Crystal record: Y4RuZn3 (P4/mmm)

This crystal was modelled from Y4RuCu3 (P4/mmm) by replacing Cu by Zn.

Our DFT code relaxed the cell in r2SCAN, with our DFT code's soft PAW datasets, plane waves to 500 eV, Gaussian smearing of 0.1 eV. A copy was also relaxed with the hybrid HSE06 (our DFT code) and PBEsol (our DFT code).

Computing times, on virtual CPUs of a shared AMD EPYC server
Method | k-points | One run
r2SCAN (our DFT code) | 11×11×3 | 56 s on 1 CPU
PBEsol (our DFT code) | 11×11×3 | 35 s on 1 CPU
r2SCAN-L (VASP) | 11×11×3 | not given
r2SCAN+rVV10 (our DFT code) | 11×11×3 | 74 s on 2 CPUs
HSE06 (our DFT code) | 9×9×3 | 38 s on 6 CPUs
PBEsol+DMFT (w2dynamics) | 10×10×2 | not given
One run is the wall time to compute the 8-atom cell from scratch, at fixed geometry with those k-points, plus any analysis of its bands, orbitals and charges, which differs between methods. DMFT's k-points and times are for primitive cells, which can have fewer atoms, and one run covers its bands and all the iterations of its loop.

The resistivity is only the part that phonons cause in a perfect, ordered crystal, by the Boltzmann equation with harmonic phonons and no thermal expansion. In tests, half of 74 compounds measured 1.1 to 2 times r2SCAN's value, or 1.2 to 2.1 times PBEsol's, in part from their defects. A quarter measured more, carbides often several times as much, and a few about a third less than was computed. The mean over directions is the inverse of the mean conductivity, and is near a polycrystal's value. HSE06 tends to make a metal's bands too wide and its moments too large, so a GGA is often nearer to measurement.

Property | Method and value
Formation energy (eV/atom) | r2SCAN gives −0.409, HSE06 gives −0.435, PBEsol gives −0.355
Volume per atom (Å³) | r2SCAN gives 21.85, HSE06 gives 22.18, PBEsol gives 21.09
Resistivity from phonons at 300 K (mean over directions), in μΩ cm | r2SCAN gives 42.2, PBEsol gives 55.0
Bulk modulus (GPa) | PBEsol gives 77

It has no band gap in r2SCAN. It has none in HSE06 either. Dynamical mean-field theory (PBEsol+DMFT in w2dynamics; U = 4.7 eV and J = 0.62 eV on Ru d) describes the paramagnet at 600 K. Such results depend on U and J. The paramagnet is a Fermi liquid. It has a mass enhancement of 1.0 and no large unscreened d moment.

At 0 K, r2SCAN finds no imaginary vibration in a supercell of 256 atoms.

data_Y4RuZn3
_symmetry_space_group_name_H-M 'P4/mmm'
_symmetry_Int_Tables_number 123
_cell_length_a 3.513
_cell_length_b 3.513
_cell_length_c 14.166
_cell_angle_alpha 90
_cell_angle_beta 90
_cell_angle_gamma 90
loop_
_atom_site_label
_atom_site_fract_x
_atom_site_fract_y
_atom_site_fract_z
Zn1 0.5 0.5 0.5
Zn2 0.5 0.5 0.2458
Y1 0 0 0.1146
Y2 0 0 0.3715
Ru1 0.5 0.5 0